Trigonal Te2As2S from first principles

The starting structure is a calculated one from the Alexandria database (agm002182995).

How was it computed?
We optimised the atoms and lattice with plane-wave HSE06+D3 in VASP, keeping the symmetry. We then ran MS-PBEl (VASP) on the result. For comparison we relaxed it with r2SCAN+D3(BJ) (our DFT code) and the machine-learned potential PET-OMat-S+D3(BJ).

Computing times, on virtual CPUs of a shared AMD EPYC server
Method | k-points | One run
HSE06+D3 (VASP) | 4×4×4 | not given
r2SCAN+D3(BJ) (our DFT code) | 8×8×8 | 46 s on 1 CPU
MS-PBEl (VASP) | 8×8×8 | not given
r2SCAN+rVV10 (VASP) | 8×8×8 | not given
HSE12s (VASP) | 4×4×4 | not given
PET-OMat-S+D3(BJ) | n/a | under 1 s on 1 CPU
One run is the wall time to compute the 5-atom cell from scratch, at fixed geometry with those k-points, plus any analysis of its bands, orbitals and charges, which differs between methods. Semilocal runs correct the energies, forces and stresses of HSE06+D3 (VASP) and HSE12s (VASP) for a coarse k-mesh, and a single run's time leaves them out.

Spin-orbit coupling is left out of the properties listed below, though the crystal holds Te. The formation energy's elemental references include the S8 molecule. HSE06+D3 (VASP): In tests on layered crystals, this functional mostly had a layer's own lattice within 1%, but put the layers 2 to 3% too far apart. MS-PBEl is a meta-GGA “made simple”, meant for molecules on metals. MS-PBEl typically makes a semiconductor's gap 0.7 eV too narrow. The HSE06+D3 k-mesh is coarse, which can put its gap about 0.05 eV off.

Where are the atoms?
The crystal is trigonal (R-3m). Its primitive cell in POSCAR format:
Te2As2S
1.0
-1.9353 3.3521 0
1.9353 3.3521 0
-1.9353 -1.1174 -9.6342
S As Te
1 2 2
Direct
0 0 0
0.3868 0.2265 0.8397
0.6132 0.7735 0.1603
0.224 0.552 0.328
0.776 0.448 0.672

Te has 3 As at 2.76 Å.

What is known of its stability?
At 0 K, rVV10 in our DFT code finds no imaginary vibration at the zone centre.

What does the calculation predict?
Property | Method and value
Band gap (eV) | HSE06+D3 gives 1.01, r2SCAN+D3(BJ) gives 0.77, MS-PBEl gives 0.64
Formation energy (eV/atom) | r2SCAN+D3(BJ) gives −0.056, PET-OMat-S+D3(BJ) gives −0.088
Volume per atom (Å³) | HSE06+D3 gives 25.00, r2SCAN+D3(BJ) gives 25.45, PET-OMat-S+D3(BJ) gives 24.80
Bulk modulus (GPa) | PET-OMat-S+D3(BJ) gives 47
Harmonic-mean electron mass (m_e) | HSE06+D3 gives 0.108, r2SCAN+D3(BJ) gives 0.107, MS-PBEl gives 0.096
Shear modulus (GPa) | PET-OMat-S+D3(BJ) gives 25
Highest TO phonon at Γ (cm⁻¹) | PET-OMat-S+D3(BJ) gives 249